Relaxed structures: Cu2HgSiS4

In Cu2HgSiS4, one Hg atom in 4 was replaced by Ge, Se or Pt. All runs used one cell of 32 atoms, in which the atoms and the lattice relaxed.

Ge substituting for Hg in Cu2HgSiS4 (Pmn21), 1 in 4, relaxed in r2SCAN:
32
Lattice="0 -6.3254 -6.172 0 6.4228 -6.2726 7.7613 0.0487 -6.2223" pbc="T T T"
Cu 5.833 1.276 -15.57
S 3.88 -1.724 -13.445
S 6.039 1.103 -13.293
Cu 1.89 -1.056 -12.463
Cu 5.811 -1.032 -12.436
Hg 3.898 2.304 -12.431
S 0 2.081 -10.27
S 2.073 -0.959 -10.165
S 5.437 -0.937 -10.198
S 5.689 5.415 -10.216
S 3.911 2.316 -9.89
S 3.85 -4.058 -9.84
Si 3.795 -1.962 -9.36
Si 3.966 4.412 -9.41
Hg 0 -2.171 -9.267
Cu 1.928 1.227 -9.348
Cu 5.823 1.159 -9.302
S 3.881 -1.772 -7.223
S 1.722 1.054 -7.07
S 1.704 -5.296 -6.968
S 6.058 1.078 -7.019
S 0 4.091 -6.877
S 0 -2.187 -6.711
Si 0 2.035 -6.257
Si 0 -4.261 -6.171
Cu 1.95 -1.081 -6.214
Cu 5.872 -1.104 -6.241
Hg 3.864 2.255 -6.209
S 0 1.783 -4.121
S 2.324 -0.986 -3.976
Ge 0 -1.968 -3.151
Cu 1.938 1.11 -3.08

Ge substituting for Hg in Cu2HgSiS4 (Pmn21), 1 in 4, relaxed in PBEsol:
32
Lattice="0 -6.2814 -6.1259 0 6.3705 -6.2179 7.6922 0.0446 -6.1719" pbc="T T T"
Cu 5.783 1.254 -15.444
S 3.845 -1.713 -13.315
S 5.967 1.078 -13.19
Cu 1.873 -1.055 -12.363
Cu 5.765 -1.029 -12.336
Hg 3.86 2.288 -12.329
S 0 2.051 -10.167
S 2.035 -0.944 -10.091
S 5.398 -0.921 -10.123
S 5.657 5.382 -10.137
S 3.818 -4.06 -9.765
S 3.874 2.266 -9.811
Si 3.756 -1.959 -9.286
Cu 1.909 1.209 -9.272
Si 3.937 4.367 -9.332
Hg 0 -2.18 -9.198
Cu 5.771 1.143 -9.222
S 3.848 -1.757 -7.143
S 1.726 1.033 -7.018
S 5.984 1.051 -6.968
S 1.708 -5.275 -6.922
S 0 4.082 -6.825
S 0 -2.154 -6.666
Cu 1.928 -1.074 -6.164
Cu 5.819 -1.1 -6.191
Si 0 2.021 -6.206
Hg 3.832 2.243 -6.157
Si 0 -4.234 -6.122
S 0 1.752 -4.064
S 2.294 -0.965 -3.951
Ge 0 -1.936 -3.142
Cu 1.921 1.098 -3.05

Ge substituting for Hg in Cu2HgSiS4 (Pmn21), 1 in 4, relaxed in HSE06:
32
Lattice="0 -6.3959 -6.1921 0 6.4849 -6.2832 7.8021 0.0445 -6.2376" pbc="T T T"
Cu 5.858 1.276 -15.605
S 3.908 -1.784 -13.485
S 6.07 1.121 -13.296
Cu 1.896 -1.082 -12.5
Cu 5.845 -1.056 -12.455
Hg 3.92 2.329 -12.478
S 0 2.117 -10.305
S 2.077 -1.001 -10.164
S 5.452 -0.967 -10.191
S 5.725 5.44 -10.21
S 3.868 -4.079 -9.895
S 3.934 2.362 -9.941
Si 3.806 -1.999 -9.382
Cu 1.944 1.231 -9.367
Si 3.996 4.442 -9.428
Hg 0 -2.204 -9.307
Cu 5.852 1.17 -9.327
S 3.894 -1.828 -7.247
S 1.732 1.076 -7.058
S 1.712 -5.334 -6.96
S 6.09 1.106 -7.006
S 0 4.101 -6.938
S 0 -2.244 -6.75
Cu 5.906 -1.126 -6.263
Si 0 2.06 -6.278
Si 0 -4.304 -6.188
Cu 1.957 -1.101 -6.218
Hg 3.882 2.285 -6.24
S 0 1.841 -4.143
S 2.35 -1.012 -3.953
Ge 0 -2 -3.201
Cu 1.95 1.125 -3.089

Se substituting for Hg in Cu2HgSiS4 (Pmn21), 1 in 4, relaxed in r2SCAN:
32
Lattice="0 -6.3526 -6.3095 0 6.4278 -6.3873 7.6434 0.0376 -6.3484" pbc="T T T"
Cu 5.848 1.46 -15.741
S 3.811 -1.725 -13.751
S 5.919 1.093 -13.445
Cu 1.906 -0.993 -12.663
Cu 5.712 -1.064 -12.62
Hg 3.741 2.355 -12.649
S 0 1.58 -10.914
S 5.543 -0.997 -10.375
S 5.524 5.548 -10.383
S 2.12 -0.842 -10.344
S 3.819 -4.002 -10.076
S 3.824 2.388 -10.115
Si 3.838 -1.897 -9.564
Cu 5.69 1.125 -9.615
Si 3.806 4.493 -9.603
Hg 0 -2.047 -9.522
Cu 1.795 1.422 -9.393
Se 0 3.226 -9.178
S 3.832 -1.763 -7.402
S 1.734 -5.325 -7.303
S 5.91 1.065 -7.342
S 1.725 1.055 -7.096
S 0 -2.201 -6.944
S 0 4.189 -6.845
Si 0 -4.302 -6.59
Cu 1.932 -1.101 -6.271
Cu 5.738 -1.031 -6.315
Si 0 2.101 -6.307
Hg 3.902 2.317 -6.3
S 0 1.906 -4.18
S 2.1 -1.035 -4.026
Cu 1.953 1.087 -3.267

Se substituting for Hg in Cu2HgSiS4 (Pmn21), 1 in 4, relaxed in PBEsol:
32
Lattice="0 -6.3229 -6.2544 0 6.3606 -6.2941 7.5745 0.0189 -6.2742" pbc="T T T"
Cu 5.772 1.39 -15.577
S 3.776 -1.741 -13.566
S 5.844 1.034 -13.311
Cu 5.668 -1.092 -12.48
Cu 1.901 -0.995 -12.509
Hg 3.72 2.303 -12.501
S 0 1.518 -10.737
S 5.54 -1.04 -10.25
S 5.485 5.494 -10.251
S 2.089 -0.848 -10.231
S 3.775 -4.031 -9.97
S 3.8 2.311 -9.99
Si 3.805 -1.921 -9.458
Cu 5.652 1.071 -9.505
Si 3.77 4.421 -9.478
Hg 0 -2.101 -9.434
Cu 1.803 1.371 -9.302
Se 0 3.216 -8.998
S 3.799 -1.76 -7.292
S 5.84 1.037 -7.252
S 1.734 -5.305 -7.232
S 1.731 1.015 -7.037
S 0 -2.173 -6.88
S 0 4.2 -6.744
Si 0 -4.28 -6.505
Si 0 2.084 -6.278
Cu 1.906 -1.11 -6.206
Cu 5.674 -1.014 -6.234
Hg 3.854 2.284 -6.227
S 0 1.865 -4.133
S 2.034 -1.059 -3.976
Cu 1.922 1.052 -3.231

Se substituting for Hg in Cu2HgSiS4 (Pmn21), 1 in 4, relaxed in HSE06:
32
Lattice="0 -6.4156 -6.3461 0 6.4478 -6.3804 7.6921 0.0161 -6.3632" pbc="T T T"
Cu 5.851 1.355 -15.789
S 3.853 -1.786 -13.778
S 5.97 1.106 -13.452
Cu 1.913 -1.051 -12.701
Hg 3.809 2.356 -12.685
Cu 5.755 -1.09 -12.622
S 0 1.511 -10.952
S 5.565 5.527 -10.351
S 5.581 -1.074 -10.343
S 2.128 -0.904 -10.334
S 3.836 -4.037 -10.129
S 3.856 2.395 -10.146
Hg 0 -2.129 -9.569
Si 3.858 -1.948 -9.567
Cu 5.732 1.094 -9.626
Si 3.835 4.483 -9.584
Cu 1.841 1.339 -9.426
Se 0 3.109 -9.402
S 3.839 -1.802 -7.414
S 1.752 -5.344 -7.292
S 5.94 1.087 -7.31
S 1.722 1.09 -7.089
S 0 -2.24 -6.975
S 0 4.194 -6.905
Si 0 -4.325 -6.664
Cu 1.937 -1.106 -6.259
Cu 5.779 -1.067 -6.338
Si 0 2.16 -6.323
Hg 3.883 2.339 -6.322
S 0 1.93 -4.195
S 2.111 -1.09 -3.98
Cu 1.96 1.078 -3.262

Pt substituting for Hg in Cu2HgSiS4 (Pmn21), 1 in 4, relaxed in r2SCAN:
32
Lattice="0 -6.4162 -6.3405 0 6.2628 -6.184 7.5928 -0.0767 -6.2623" pbc="T T T"
Cu 5.785 0.988 -15.647
S 3.829 -1.951 -13.546
S 5.9 0.881 -13.348
Cu 1.895 -1.244 -12.525
Cu 5.736 -1.244 -12.419
Hg 3.781 2.054 -12.416
S 0 1.848 -10.496
S 2.149 -1.072 -10.267
S 5.444 5.268 -10.188
S 5.65 -1.341 -10.14
S 3.752 -4.238 -9.964
S 3.841 2.101 -9.885
Hg 0 -2.278 -9.448
Si 3.812 -2.146 -9.414
Cu 5.726 0.837 -9.444
Cu 1.808 1.065 -9.385
Si 3.781 4.193 -9.335
S 3.764 -1.874 -7.284
S 1.704 -5.38 -7.228
S 1.693 0.958 -7.086
S 5.889 0.96 -7.15
S 0 -2.275 -6.914
S 0 4.139 -6.863
Si 0 -4.358 -6.453
Cu 5.698 -1.167 -6.262
Si 0 2.038 -6.323
Cu 1.857 -1.167 -6.157
Hg 3.812 2.131 -6.154
S 0 1.819 -4.184
S 1.943 -1.264 -3.878
Cu 1.866 0.914 -3.182
Pt 0 -2.575 -2.968

Pt substituting for Hg in Cu2HgSiS4 (Pmn21), 1 in 4, relaxed in PBEsol:
32
Lattice="0 -6.3698 -6.2847 0 6.2191 -6.1313 7.5243 -0.0753 -6.208" pbc="T T T"
Cu 5.718 0.981 -15.509
S 3.791 -1.924 -13.406
S 5.83 0.856 -13.24
Cu 1.881 -1.223 -12.408
Cu 5.683 -1.24 -12.316
Hg 3.754 2.051 -12.32
S 0 1.828 -10.375
S 2.108 -1.05 -10.177
S 5.624 -1.322 -10.06
S 5.416 5.245 -10.1
S 3.72 -4.231 -9.888
S 3.804 2.064 -9.811
Hg 0 -2.284 -9.366
Cu 5.672 0.833 -9.364
Si 3.78 -2.131 -9.335
Cu 1.806 1.056 -9.301
Si 3.744 4.163 -9.258
S 1.708 -5.353 -7.173
S 3.733 -1.849 -7.198
S 5.817 0.941 -7.097
S 1.694 0.932 -7.032
S 0 -2.24 -6.854
S 0 4.14 -6.804
Si 0 -4.33 -6.39
Si 0 2.032 -6.282
Cu 5.643 -1.148 -6.2
Cu 1.841 -1.164 -6.108
Hg 3.77 2.126 -6.112
S 0 1.791 -4.131
S 1.9 -1.247 -3.852
Cu 1.853 0.908 -3.156
Pt 0 -2.529 -2.942

Pt substituting for Hg in Cu2HgSiS4 (Pmn21), 1 in 4, relaxed in HSE06:
32
Lattice="0 -6.4721 -6.3818 0 6.2934 -6.2 7.6297 -0.0894 -6.2909" pbc="T T T"
Cu 5.816 0.96 -15.721
S 3.863 -2.015 -13.622
S 5.931 0.9 -13.39
Cu 1.921 -1.277 -12.589
Cu 5.772 -1.276 -12.469
Hg 3.804 2.059 -12.475
S 2.159 -1.124 -10.296
S 5.664 -1.425 -10.151
S 5.471 5.259 -10.205
S 3.758 -4.283 -10.036
S 3.871 2.1 -9.945
Hg 0 -2.322 -9.523
Si 3.808 -2.212 -9.453
Cu 5.769 0.803 -9.475
Cu 1.813 1.049 -9.43
Si 3.822 4.171 -9.362
S 3.767 -1.926 -7.331
S 1.712 -5.4 -7.24
S 1.698 0.989 -7.099
S 5.918 0.983 -7.149
S 0 -2.306 -6.996
S 0 4.158 -6.904
Si 0 -4.371 -6.51
Cu 5.709 -1.188 -6.298
Si 0 2.056 -6.349
Cu 1.857 -1.187 -6.178
Hg 3.826 2.148 -6.184
S 0 -4.39 -4.366
S 0 1.853 -4.216
S 1.966 -1.336 -3.86
Cu 1.861 0.893 -3.185
Pt 0 -2.574 -3.006
